Cubic CsMgCl3 from first principles

CsMgCl3 was derived from CsCdCl3 (Pm-3m) by replacing Cd by Mg.

Structure relaxed by HSE06 in the program VASP. Relaxed separately: r2SCAN (VASP) and the machine-learned potential SevenNet-0.

Computing times, on virtual CPUs of a shared Intel Xeon server
Method | k-points | One run
HSE06 (VASP) | 5×5×5 | not given
r2SCAN (VASP) | 5×5×5 | not given
r2SCAN+D3(BJ) (GPAW) | 5×5×5 | 1.9 min on 2 CPUs
MS-PBEl (VASP) | 5×5×5 | not given
B3PW91 (VASP) | 3×3×3 | not given
HSE06+BSE (VASP) | 6×6×6 | not given
SevenNet-0 | n/a | under 1 s on 1 CPU
One run is the wall time to compute the 5-atom cell from scratch, at fixed geometry with those k-points, plus any analysis of its bands, orbitals and charges, which differs between methods. Semilocal runs correct the energies, forces and stresses of B3PW91 (VASP) for a coarse k-mesh, and a single run's time leaves them out. The time of a method with +BSE in its name includes its semilocal bands and screening, but not the run whose gap it borrows.

For the thermal conductivity, force constants were fitted to randomly displaced supercells, with k-meshes of their own, for the phonons' Boltzmann equation with three-phonon, four-phonon and isotope scattering. The crystal is perfect, ordered and at its 0 K volume, and conduction and scattering by electrons are left out. With r2SCAN or PBEsol, half of about 90 measured crystals came within a fifth and nine in ten within a factor of 2, not counting the softest and most anharmonic, for which no value is given. Heat that tunnels between modes is added, by Wigner's formula. Where no program gave Born charges under r2SCAN, PBEsol's were used, which in eleven tests changed a value by up to 4%. Where vibrations are sensitive to thermal motion, as here, PBEsol has typically come out a sixth too low.

Property | HSE06 | r2SCAN | SevenNet-0
Band gap (eV) | 5.44 | 4.95 | n/a
Formation energy (eV/atom) | −2.048 | −2.239 | −2.002
Volume per atom (Å³) | 26.34 | 26.03 | 27.19
Mean lattice thermal conductivity at 300 K (W/(m K)) | n/a | 1.76 | n/a

In HSE06 the gap is indirect; the conduction edge is mainly Mg s and Cl s. Excitons were added by the Bethe-Salpeter equation (HSE06+BSE, in VASP), on r2SCAN bands moved rigidly to the gap of HSE06. In tests, such excitons' binding energies lay 10 to 90% above those of published calculations. The ions are held still. In a polar crystal their screening weakens the real binding, at times severalfold if it is well under 1 eV. The equation's k-mesh and limited bands can put its refractive index 5% off, or 10% near the absorption edge. HSE06's gap is often 1 to 3 eV too narrow in a wide-gap crystal, and about 1 eV in a thin film, which puts the excitons too low by as much, and an index up to 15% too high. In HSE06+BSE, the lowest direct exciton's binding energy is 0.72 eV, the lowest bright exciton's energy is 4.97 eV and the mean refractive index at 589 nm is 1.85. The binding energy counts from the smallest direct gap, and that exciton is bright.

A sample of this composition has been made, with a cell that fits P63/mmc (Al-Aql et al., 1998).

At 0 K, PBEsol in the program GPAW finds no imaginary vibration at the zone centre.

The crystal is cubic (Pm-3m). Its primitive cell in fractional coordinates:
a, b, c = 5.088, 5.088, 5.088 Å; α, β, γ = 90°, 90°, 90°
Cl 0 0.5 0.5
Cl 0.5 0 0.5
Cl 0.5 0.5 0
Mg 0.5 0.5 0.5
Cs 0 0 0